Computed properties of HfTiRu3 (P4mm)

HfTiRu3 was derived from Ti2Cu3 (P4/nmm) by making a 1 + 1 superlattice of Ti and Hf (100) planes, then replacing Cu by Ru.

VASP relaxed the cell in PBEsol, with PBE PAW potentials (Ti_sv, Ru_pv, Hf_pv), a 500 eV cutoff, Gaussian smearing of 0.1 eV. That geometry also served for r2SCAN (VASP) and SCAN+rVV10 (VASP). A copy was also relaxed with the machine-learned potential PET-OMat-S.

Computing times, on virtual CPUs of a shared Intel Xeon server
Method | k-points | One run
PBEsol (VASP) | 10×10×2 | not given
r2SCAN (VASP) | 10×10×2 | not given
SCAN+rVV10 (VASP) | 10×10×2 | not given
PET-OMat-S | n/a | under 1 s on 1 CPU
PBEsol+DMFT (w2dynamics) | 12×12×2 | 34 min on 16 CPUs
One run is the wall time to compute the 10-atom cell from scratch, at fixed geometry with those k-points, plus any analysis of its bands, orbitals and charges, which differs between methods. DMFT's k-points and times are for primitive cells, which can have fewer atoms, and one run covers its bands and all the iterations of its loop.

A machine-learned potential finds that this structure, once disturbed, distorts and gains at least 18 meV per atom. SCAN+rVV10 is the meta-GGA SCAN with nonlocal correlation for dispersion forces. The density of states is a broadened average over interpolated bands, and can be 20% or more from the value at the Fermi level itself.

data_HfTiRu3
_symmetry_space_group_name_H-M 'P4mm'
_symmetry_Int_Tables_number 99
_cell_length_a 3.114
_cell_length_b 3.114
_cell_length_c 15.596
_cell_angle_alpha 90
_cell_angle_beta 90
_cell_angle_gamma 90
loop_
_atom_site_label
_atom_site_fract_x
_atom_site_fract_y
_atom_site_fract_z
Hf1 0 0 0.0572
Ti1 0.5 0.5 0.9403
Hf2 0 0 0.6492
Ti2 0.5 0.5 0.3486
Ru1 0 0 0.2629
Ru2 0.5 0.5 0.745
Ru3 0 0 0.4426
Ru4 0.5 0.5 0.5469
Ru5 0 0 0.8565
Ru6 0.5 0.5 0.1507

Property | Method and value
Formation energy (eV/atom) | PBEsol gives −0.157, PET-OMat-S gives −0.178
Volume per atom (Å³) | PBEsol gives 15.12, PET-OMat-S gives 15.73
Bulk modulus (GPa) | PET-OMat-S gives 179
Density of states at E_F (states/eV per atom) | PBEsol gives 1.15, r2SCAN gives 1.04, SCAN+rVV10 gives 1.02

It has no band gap in PBEsol, and the states at the Fermi level are mainly Ru d. Dynamical mean-field theory (PBEsol+DMFT in w2dynamics; U = 4.7 eV and J = 0.62 eV on Ru d; U = 3.7 eV and J = 0.57 eV on Ti d) describes the paramagnet at 600 K. Such results depend on U and J. The paramagnet is a Fermi liquid. It has a mass enhancement of 1.2 and no large unscreened d moment.

At 0 K, PET-OMat-S finds it unstable, with imaginary vibration in a supercell of 40 atoms (down to 84i cm⁻¹).